Relaxed structures: ZnSe

Biaxial strain was applied to ZnSe in the (110) plane. Positive strain is tensile. The atoms and the rest of the lattice relaxed, so that the only stress is the imposed one.

ZnSe (F-43m), +1% biaxial strain in the (110) plane, relaxed in PBEsol (Quantum ESPRESSO):
{"group": "Imm2", "cell": {"a": 3.951, "b": 4.021, "c": 5.687}, "sites": [["Se", "2b", 0, 0.5, 0.7515], ["Zn", "2a", 0, 0, 0.9985]]}

ZnSe (F-43m), +1% biaxial strain in the (110) plane, relaxed in WC (GPAW):
{"group": "Imm2", "cell": {"a": 3.951, "b": 4.021, "c": 5.686}, "sites": [["Se", "2b", 0, 0.5, 0.2485], ["Zn", "2a", 0, 0, 0.0015]]}

ZnSe (F-43m), +1% biaxial strain in the (110) plane, relaxed in LDA (SIESTA):
{"group": "Imm2", "cell": {"a": 3.945, "b": 4.016, "c": 5.68}, "sites": [["Se", "2b", 0, 0.5, 0.2484], ["Zn", "2a", 0, 0, 0.0016]]}

ZnSe (F-43m), +2% biaxial strain in the (110) plane, relaxed in PBEsol (Quantum ESPRESSO):
{"group": "Imm2", "cell": {"a": 3.924, "b": 4.061, "c": 5.743}, "sites": [["Se", "2b", 0, 0.5, 0.7528], ["Zn", "2a", 0, 0, 0.9972]]}

ZnSe (F-43m), +2% biaxial strain in the (110) plane, relaxed in WC (GPAW):
{"group": "Imm2", "cell": {"a": 3.923, "b": 4.06, "c": 5.742}, "sites": [["Se", "2b", 0, 0.5, 0.2472], ["Zn", "2a", 0, 0, 0.0028]]}

ZnSe (F-43m), +2% biaxial strain in the (110) plane, relaxed in LDA (SIESTA):
{"group": "Imm2", "cell": {"a": 3.916, "b": 4.056, "c": 5.736}, "sites": [["Se", "2b", 0, 0.5, 0.7531], ["Zn", "2a", 0, 0, 0.9969]]}

ZnSe (F-43m), +3% biaxial strain in the (110) plane, relaxed in PBEsol (Quantum ESPRESSO):
{"group": "Imm2", "cell": {"a": 3.899, "b": 4.101, "c": 5.799}, "sites": [["Se", "2b", 0, 0.5, 0.2461], ["Zn", "2a", 0, 0, 0.0039]]}

ZnSe (F-43m), +3% biaxial strain in the (110) plane, relaxed in WC (GPAW):
{"group": "Imm2", "cell": {"a": 3.898, "b": 4.1, "c": 5.799}, "sites": [["Se", "2b", 0, 0.5, 0.7539], ["Zn", "2a", 0, 0, 0.9961]]}

ZnSe (F-43m), +3% biaxial strain in the (110) plane, relaxed in LDA (SIESTA):
{"group": "Imm2", "cell": {"a": 3.89, "b": 4.096, "c": 5.792}, "sites": [["Se", "2b", 0, 0.5, 0.2456], ["Zn", "2a", 0, 0, 0.0044]]}

ZnSe (F-43m), +3% biaxial strain in the (110) plane, other dimensions held, relaxed in PBEsol (Quantum ESPRESSO):
{"group": "Imm2", "cell": {"a": 3.981, "b": 4.101, "c": 5.799}, "sites": [["Se", "2b", 0, 0.5, 0.2479], ["Zn", "2a", 0, 0, 0.0021]]}

ZnSe (F-43m), +3% biaxial strain in the (110) plane, other dimensions held, relaxed in WC (GPAW):
{"group": "Imm2", "cell": {"a": 3.981, "b": 4.1, "c": 5.799}, "sites": [["Se", "2b", 0, 0.5, 0.7521], ["Zn", "2a", 0, 0, 0.9979]]}

ZnSe (F-43m), +3% biaxial strain in the (110) plane, other dimensions held, relaxed in LDA (SIESTA):
{"group": "Imm2", "cell": {"a": 3.976, "b": 4.096, "c": 5.792}, "sites": [["Se", "2b", 0, 0.5, 0.2476], ["Zn", "2a", 0, 0, 0.0024]]}
